Ti2GeSiO8 (C2)

This crystal was derived from Sn2GeSiO8 (C2; itself made from SiO2 by substitution) by replacing Sn by Ti.

We optimised the atoms and lattice with plane-wave r2SCAN in our DFT code, keeping the symmetry. For comparison we relaxed it with PBEsol (our DFT code) and the machine-learned potential MACE-MPA-0.

Computing times, on virtual CPUs of a shared Intel Xeon (Granite Rapids) server
Method | k-points | One run
r2SCAN (our DFT code) | 5×5×3 | 3.5 min on 1 CPU
PBEsol (our DFT code) | 5×5×3 | 2 min on 1 CPU
r2SCAN+D3(BJ)-ATM (our DFT code) | 5×5×3 | 76 s on 1 CPU
MACE-MPA-0 | n/a | under 1 s on 1 CPU
One run is the wall time to compute the 12-atom cell from scratch, at fixed geometry with those k-points, plus any analysis of its bands, orbitals and charges, which differs between methods.

An atom moved by 1.1 Å as the cell relaxed, so its bonds may not be those that it was built with.

Band gap (eV): r2SCAN gives 4.58, PBEsol gives 4.09
Formation energy (eV/atom): r2SCAN gives −2.778, PBEsol gives −2.632, MACE-MPA-0 gives −2.763
Volume per atom (Å³): r2SCAN gives 20.19, PBEsol gives 20.47, MACE-MPA-0 gives 20.04
Mean static permittivity: PBEsol gives 5.2
Bulk modulus (GPa): PBEsol gives 19, MACE-MPA-0 gives 17
Harmonic-mean electron mass (m_e): r2SCAN gives 3.901
Harmonic-mean hole mass (m_e): r2SCAN gives 2.10, PBEsol gives 2.05

In r2SCAN the gap is indirect; the valence edge is mainly O p; the conduction edge is mainly Ti d. Local-orbital LDA in the program SIESTA disagrees on the harmonic-mean electron mass, giving 2.696 m_e.

At 0 K, r2SCAN finds a vibration that is very soft or unstable, though PBEsol finds no imaginary vibration at the zone centre.

Monoclinic, C2 (No. 5), with a = 7.835 Å, b = 7.930 Å, c = 7.799 Å, β = 90.1°
O 4c (0.166, 0.103, 0.074), 4c (0.116, 0.889, 0.377), 4c (0.073, 0.354, 0.832), 4c (0.378, 0.154, 0.383)
Si 2b (0, 0.771, 1/2)
Ge 2a (0, 0.229, 0)
Ti 4c (0.272, 0.000, 0.251)

Ti has 4 O at 1.80 Å; Si has 4 O at 1.62 Å; Ge has 4 O at 1.74 Å.